Relaxed structures: AgSn2

In AgSn2, every Ag atom was replaced by Cu or Au. Each began in the structure of AgSn2, and the atoms and the lattice relaxed within its symmetry.

AgSn2 (I4/mmm), relaxed in PBEsol (ABINIT):
{"group": "I4/mmm", "cell": {"a": 3.223, "c": 13.239}, "sites": [["Ag", "2a", 0, 0, 0], ["Sn", "4e", 0, 0, 0.3508]]}

CuSn2 (I4/mmm), unstable to distortion according to a learned potential, relaxed in PBEsol (ABINIT):
{"group": "I4/mmm", "cell": {"a": 3.156, "c": 12.575}, "sites": [["Cu", "2a", 0, 0, 0], ["Sn", "4e", 0, 0, 0.3607]]}

AuSn2 (I4/mmm), relaxed in PBEsol (ABINIT):
{"group": "I4/mmm", "cell": {"a": 3.264, "c": 12.927}, "sites": [["Au", "2a", 0, 0, 0], ["Sn", "4e", 0, 0, 0.3536]]}

CuSn2 (I4/mmm), held on the lattice of AgSn2, relaxed in PBEsol (ABINIT):
{"group": "I4/mmm", "cell": {"a": 3.223, "c": 13.241}, "sites": [["Cu", "2a", 0, 0, 0], ["Sn", "4e", 0, 0, 0.3674]]}
